LaY2 (P-6m2)

The starting structure is that of Y (P6_3/mmc), with 1/3 of the Y replaced by La in one ordered arrangement.

How was it computed?
We optimised the atoms and lattice with plane-wave PBEsol in GPAW, keeping the symmetry. For comparison we relaxed it with the machine-learned potential PET-OMat-S.

Computing times, on virtual CPUs of a shared server
Method | k-points | One run
PBEsol (GPAW) | 11×11×2 | 9.7 min on 6 CPUs
PET-OMat-S | n/a | under 1 s on 1 CPU
One run is the wall time to compute the 6-atom cell from scratch, at fixed geometry with those k-points, plus any analysis of its bands, orbitals and charges, which differs between methods.

The density of states is a broadened average over interpolated bands, and can be 20% or more from the value at the Fermi level itself.

Where are the atoms?
data_LaY2
_symmetry_space_group_name_H-M 'P-6m2'
_symmetry_Int_Tables_number 187
_cell_length_a 3.61
_cell_length_b 3.61
_cell_length_c 17.219
_cell_angle_alpha 90
_cell_angle_beta 90
_cell_angle_gamma 120
loop_
_atom_site_label
_atom_site_fract_x
_atom_site_fract_y
_atom_site_fract_z
Y1 0 0 0.1611
Y2 0.6667 0.3333 0
Y3 0 0 0.5
La1 0.6667 0.3333 0.3313

What does the calculation predict?
Formation energy (eV/atom): PBEsol gives 0.031, PET-OMat-S gives 0.026
Volume per atom (Å³): PBEsol gives 32.39, PET-OMat-S gives 34.40
Bulk modulus (GPa): PET-OMat-S gives 32
Density of states at E_F (states/eV per atom): PBEsol gives 1.82

It has no band gap in PBEsol.

What has been measured?
A sample of this composition has been made, with a cell that fits P63/mmc (van Gogh et al., 2001).

What is known of its stability?
At 0 K, PET-OMat-S finds no imaginary vibration in a supercell of 24 atoms. In PBEsol it is unstable against its elements.